Relaxed structures: MgBeZn2Te4

Films of MgBeZn2Te4 with (11-20) faces were cut to different thicknesses. Each has the bulk's composition, and bare surfaces. Indices refer to the conventional cell of the ordered crystal (P3m1). The in-plane lattice was held at the bulk's, and all atoms relaxed.

MgBeZn2Te4 (P3m1), relaxed in HSE06:
{"group": "P3m1", "cell": {"a": 4.29, "c": 14.283}, "sites": [["Be", "1a", 0, 0, 0.2573], ["Mg", "1c", "2/3", "1/3", 0.0092], ["Te", "1a", 0, 0, 0.4286], ["Te", "1a", 0, 0, 0.9303], ["Te", "1c", "2/3", "1/3", 0.2057], ["Te", "1c", "2/3", "1/3", 0.68], ["Zn", "1a", 0, 0, 0.7448], ["Zn", "1c", "2/3", "1/3", 0.4942]]}

The (11-20) surface of MgBeZn2Te4 (P3m1), 4.2 Å film, relaxed in HSE06:
16
Lattice="14.2842 0 0 0 7.4297 0 0 0 15.1232" pbc="T T F"
Te 1.146 6.165 6.086
Te 4.65 1.275 6.276
Te 8.263 6.292 6.307
Te 11.507 1.143 6.654
Zn 3.497 6.538 7.135
Zn 7.061 0.981 7.193
Be 10.435 6.531 7.209
Mg 14.149 0.793 7.311
Mg 14.149 4.507 7.812
Be 10.435 2.816 7.914
Zn 7.061 4.696 7.93
Zn 3.497 2.823 7.988
Te 11.507 4.857 8.469
Te 8.263 2.578 8.816
Te 4.65 4.99 8.847
Te 1.146 2.451 9.038

The (11-20) surface of MgBeZn2Te4 (P3m1), 4.2 Å film, relaxed in PBEsol:
16
Lattice="14.1834 0 0 0 7.3541 0 0 0 15.1232" pbc="T T F"
Te 1.159 6.09 6.057
Te 4.612 1.24 6.286
Te 8.194 6.25 6.314
Te 11.431 1.153 6.622
Zn 3.468 6.449 7.143
Zn 6.997 0.985 7.214
Be 10.361 6.482 7.221
Mg 14.058 0.766 7.329
Mg 14.058 4.443 7.794
Be 10.361 2.805 7.902
Zn 6.997 4.662 7.909
Zn 3.468 2.772 7.98
Te 11.431 4.83 8.501
Te 8.194 2.573 8.81
Te 4.612 4.918 8.837
Te 1.159 2.413 9.066

The (11-20) surface of MgBeZn2Te4 (P3m1), 4.2 Å film, relaxed in r2SCAN:
16
Lattice="14.2681 0 0 0 7.4203 0 0 0 15.1232" pbc="T T F"
Te 1.159 6.145 6.084
Te 4.642 1.268 6.29
Te 8.238 6.292 6.318
Te 11.501 1.153 6.639
Zn 3.494 6.526 7.136
Zn 7.04 0.981 7.203
Be 10.422 6.531 7.212
Mg 14.143 0.787 7.302
Mg 14.143 4.497 7.821
Be 10.422 2.821 7.911
Zn 7.04 4.691 7.92
Zn 3.494 2.815 7.987
Te 11.501 4.863 8.485
Te 8.238 2.581 8.805
Te 4.642 4.978 8.834
Te 1.159 2.435 9.04

The (11-20) surface of MgBeZn2Te4 (P3m1), 6.4 Å film, relaxed in HSE06:
24
Lattice="14.2842 0 0 0 7.4297 0 0 0 17.2463" pbc="T T F"
Te 1.012 5.995 6.148
Te 4.598 1.374 6.293
Te 8.268 6.101 6.353
Te 11.36 1.282 6.544
Mg 14.047 0.878 6.787
Zn 7.06 0.879 6.903
Zn 3.42 6.577 6.874
Be 10.455 6.582 7.112
Te 1.1 2.426 8.623
Zn 3.841 2.391 8.623
Be 10.685 2.408 8.623
Te 8.201 2.524 8.623
Mg 0.123 5.035 8.623
Te 4.619 4.991 8.623
Te 11.491 4.957 8.623
Zn 7.342 5.085 8.623
Be 10.455 6.582 10.135
Zn 7.06 0.879 10.343
Zn 3.42 6.577 10.372
Mg 14.047 0.878 10.459
Te 11.36 1.282 10.702
Te 8.268 6.101 10.894
Te 4.598 1.374 10.953
Te 1.012 5.995 11.099

The (11-20) surface of MgBeZn2Te4 (P3m1), 6.4 Å film, relaxed in PBEsol:
24
Lattice="14.1834 0 0 0 7.3541 0 0 0 17.2463" pbc="T T F"
Te 1.033 5.918 6.141
Te 4.57 1.354 6.317
Te 8.19 6.038 6.371
Te 11.262 1.286 6.539
Mg 13.946 0.86 6.804
Zn 3.395 6.513 6.926
Zn 7 0.864 6.964
Be 10.37 6.523 7.141
Zn 3.818 2.342 8.623
Te 1.124 2.402 8.623
Be 10.615 2.4 8.623
Te 8.138 2.527 8.623
Te 4.589 4.915 8.623
Te 11.421 4.895 8.623
Mg 0.148 5.001 8.623
Zn 7.268 5.056 8.623
Be 10.37 6.523 10.106
Zn 7 0.864 10.282
Zn 3.395 6.513 10.32
Mg 13.946 0.86 10.442
Te 11.262 1.286 10.707
Te 4.57 1.354 10.929
Te 8.19 6.038 10.875
Te 1.033 5.918 11.106

The (11-20) surface of MgBeZn2Te4 (P3m1), 6.4 Å film, relaxed in r2SCAN:
24
Lattice="14.2681 0 0 0 7.4203 0 0 0 17.2463" pbc="T T F"
Te 1.032 5.989 6.148
Te 4.592 1.359 6.309
Te 8.237 6.098 6.36
Te 11.353 1.289 6.527
Mg 14.043 0.882 6.777
Zn 7.039 0.871 6.94
Zn 3.419 6.566 6.906
Be 10.439 6.579 7.101
Te 1.107 2.423 8.623
Zn 3.831 2.377 8.623
Be 10.675 2.404 8.623
Te 8.178 2.531 8.623
Mg 0.132 5.029 8.623
Te 4.614 4.967 8.623
Te 11.487 4.959 8.623
Zn 7.32 5.085 8.623
Be 10.439 6.579 10.146
Zn 7.039 0.871 10.307
Zn 3.419 6.566 10.341
Mg 14.043 0.882 10.469
Te 11.353 1.289 10.72
Te 4.592 1.359 10.937
Te 8.237 6.098 10.886
Te 1.032 5.989 11.098

The (11-20) surface of MgBeZn2Te4 (P3m1), 8.5 Å film, relaxed in HSE06:
32
Lattice="14.2842 0 0 0 7.4297 0 0 0 19.3695" pbc="T T F"
Te 1.005 6.051 6.005
Te 4.601 1.341 6.261
Te 8.259 6.124 6.303
Te 11.348 1.253 6.647
Mg 14.024 0.836 6.907
Zn 3.374 6.582 6.896
Zn 7.041 0.863 6.983
Be 10.404 6.563 7.189
Mg 0.037 4.995 8.375
Zn 3.769 2.44 8.499
Zn 7.284 5.025 8.475
Te 4.596 4.987 8.599
Te 1.068 2.451 8.657
Te 8.192 2.513 8.668
Be 10.672 2.463 8.654
Te 11.457 4.949 8.65
Te 11.457 1.234 10.719
Te 1.068 6.166 10.713
Te 8.192 6.228 10.702
Be 10.672 6.178 10.716
Te 4.596 1.272 10.771
Zn 7.284 1.31 10.894
Zn 3.769 6.155 10.871
Mg 0.037 1.28 10.994
Be 10.404 2.849 12.18
Zn 7.041 4.577 12.387
Zn 3.374 2.867 12.474
Mg 14.024 4.551 12.462
Te 11.348 4.968 12.722
Te 8.259 2.41 13.066
Te 4.601 5.056 13.108
Te 1.005 2.336 13.364

The (11-20) surface of MgBeZn2Te4 (P3m1), 8.5 Å film, relaxed in PBEsol:
32
Lattice="14.1834 0 0 0 7.3541 0 0 0 19.3695" pbc="T T F"
Te 1.024 5.983 5.996
Te 4.571 1.324 6.308
Te 8.179 6.059 6.332
Te 11.251 1.259 6.653
Zn 3.345 6.517 6.947
Zn 6.979 0.844 7.049
Mg 13.922 0.813 6.953
Be 10.316 6.505 7.222
Mg 0.051 4.948 8.363
Zn 3.754 2.401 8.529
Zn 7.219 4.989 8.495
Te 4.568 4.921 8.605
Te 1.093 2.425 8.681
Be 10.596 2.448 8.67
Te 8.125 2.504 8.684
Te 11.381 4.892 8.66
Te 11.381 1.215 10.71
Te 1.093 6.102 10.688
Be 10.596 6.125 10.7
Te 8.125 6.181 10.685
Te 4.568 1.244 10.764
Zn 3.754 6.078 10.84
Zn 7.219 1.312 10.874
Mg 0.051 1.271 11.006
Be 10.316 2.828 12.148
Zn 6.979 4.521 12.32
Zn 3.345 2.84 12.422
Mg 13.922 4.49 12.416
Te 11.251 4.936 12.716
Te 8.179 2.382 13.038
Te 4.571 5.002 13.062
Te 1.024 2.306 13.374

The (11-20) surface of MgBeZn2Te4 (P3m1), 8.5 Å film, relaxed in r2SCAN:
32
Lattice="14.2681 0 0 0 7.4203 0 0 0 19.3695" pbc="T T F"
Te 1.026 6.041 6.007
Te 4.595 1.332 6.287
Te 8.225 6.119 6.319
Te 11.339 1.259 6.624
Mg 14.019 0.841 6.888
Zn 3.374 6.574 6.923
Zn 7.018 0.854 7.017
Be 10.389 6.56 7.179
Mg 0.05 4.99 8.378
Zn 3.764 2.43 8.514
Zn 7.264 5.025 8.49
Be 10.66 2.46 8.645
Te 11.455 4.947 8.644
Te 4.589 4.97 8.6
Te 1.077 2.444 8.65
Te 8.168 2.517 8.667
Te 11.455 1.237 10.726
Te 1.077 6.154 10.719
Te 8.168 6.227 10.702
Be 10.66 6.17 10.724
Te 4.589 1.259 10.769
Zn 7.264 1.315 10.88
Zn 3.764 6.14 10.855
Mg 0.05 1.28 10.992
Be 10.389 2.85 12.191
Zn 3.374 2.864 12.447
Zn 7.018 4.564 12.352
Mg 14.019 4.551 12.481
Te 11.339 4.97 12.746
Te 8.225 2.409 13.05
Te 4.595 5.042 13.082
Te 1.026 2.331 13.362

The (11-20) surface of MgBeZn2Te4 (P3m1), 10.6 Å film, relaxed in HSE06:
40
Lattice="14.2842 0 0 0 7.4297 0 0 0 21.4926" pbc="T T F"
Te 0.986 6.018 5.997
Te 4.598 1.338 6.239
Te 8.262 6.099 6.337
Te 11.33 1.241 6.681
Mg 14.013 0.834 6.796
Zn 7.036 0.849 6.943
Zn 3.361 6.58 6.852
Be 10.393 6.555 7.241
Mg 0.009 5.011 8.4
Zn 3.767 2.441 8.484
Te 1.074 2.472 8.492
Zn 7.272 5.027 8.523
Te 8.181 2.518 8.611
Te 4.583 4.984 8.558
Be 10.65 2.451 8.695
Te 11.442 4.939 8.716
Te 4.586 1.269 10.746
Zn 7.252 1.261 10.746
Te 11.416 1.26 10.746
Mg 14.256 1.309 10.746
Te 0.995 6.168 10.746
Zn 3.673 6.196 10.746
Te 8.199 6.201 10.746
Be 10.678 6.215 10.746
Be 10.65 2.451 12.798
Te 11.442 4.939 12.777
Te 8.181 2.518 12.881
Te 4.583 4.984 12.934
Zn 3.767 2.441 13.009
Te 1.074 2.472 13.001
Zn 7.272 5.027 12.97
Mg 0.009 5.011 13.092
Be 10.393 6.555 14.252
Zn 7.036 0.849 14.55
Zn 3.361 6.58 14.641
Mg 14.013 0.834 14.696
Te 11.33 1.241 14.812
Te 8.262 6.099 15.155
Te 4.598 1.338 15.253
Te 0.986 6.018 15.496

The (11-20) surface of MgBeZn2Te4 (P3m1), 10.6 Å film, relaxed in PBEsol:
40
Lattice="14.1834 0 0 0 7.3541 0 0 0 21.4926" pbc="T T F"
Te 1.01 5.942 6.002
Te 4.568 1.321 6.294
Te 8.178 6.032 6.379
Te 11.231 1.246 6.692
Mg 13.912 0.81 6.836
Zn 3.333 6.517 6.921
Zn 6.973 0.831 7.022
Be 10.303 6.496 7.284
Mg 0.023 4.967 8.406
Te 1.102 2.446 8.505
Zn 3.755 2.404 8.52
Te 8.113 2.508 8.638
Te 4.551 4.923 8.589
Zn 7.203 4.989 8.555
Be 10.572 2.437 8.713
Te 11.364 4.882 8.734
Te 4.565 1.247 10.746
Te 11.329 1.245 10.746
Zn 7.199 1.251 10.746
Mg 14.157 1.306 10.746
Te 1.012 6.103 10.746
Zn 3.654 6.131 10.746
Te 8.131 6.142 10.746
Be 10.602 6.157 10.746
Be 10.572 2.437 12.78
Te 11.364 4.882 12.759
Te 8.113 2.508 12.854
Te 4.551 4.923 12.904
Zn 7.203 4.989 12.938
Te 1.102 2.446 12.987
Zn 3.755 2.404 12.973
Mg 0.023 4.967 13.087
Be 10.303 6.496 14.209
Zn 6.973 0.831 14.47
Zn 3.333 6.517 14.571
Mg 13.912 0.81 14.656
Te 11.231 1.246 14.801
Te 8.178 6.032 15.113
Te 4.568 1.321 15.198
Te 1.01 5.942 15.49

The (11-20) surface of MgBeZn2Te4 (P3m1), 10.6 Å film, relaxed in r2SCAN:
40
Lattice="14.2681 0 0 0 7.4203 0 0 0 21.4926" pbc="T T F"
Te 1.01 6.013 5.998
Te 4.592 1.328 6.268
Te 8.225 6.095 6.354
Te 11.32 1.248 6.654
Mg 14.007 0.839 6.782
Zn 3.36 6.572 6.887
Zn 7.012 0.841 6.985
Be 10.378 6.552 7.227
Mg 0.023 5.005 8.399
Zn 3.762 2.432 8.499
Te 1.084 2.465 8.491
Zn 7.25 5.024 8.535
Te 8.156 2.52 8.62
Te 4.576 4.969 8.57
Be 10.637 2.448 8.685
Te 11.44 4.937 8.705
Te 4.581 1.262 10.746
Zn 7.235 1.261 10.746
Te 11.413 1.26 10.746
Mg 14.251 1.304 10.746
Te 1.011 6.155 10.746
Zn 3.674 6.187 10.746
Te 8.172 6.196 10.746
Be 10.663 6.206 10.746
Be 10.637 2.448 12.808
Te 11.44 4.937 12.788
Te 8.156 2.52 12.872
Te 4.576 4.969 12.923
Zn 3.762 2.432 12.994
Te 1.084 2.465 13.002
Zn 7.25 5.024 12.957
Mg 0.023 5.005 13.093
Be 10.378 6.552 14.266
Zn 7.012 0.841 14.508
Zn 3.36 6.572 14.606
Mg 14.007 0.839 14.711
Te 11.32 1.248 14.839
Te 8.225 6.095 15.139
Te 4.592 1.328 15.225
Te 1.01 6.013 15.495
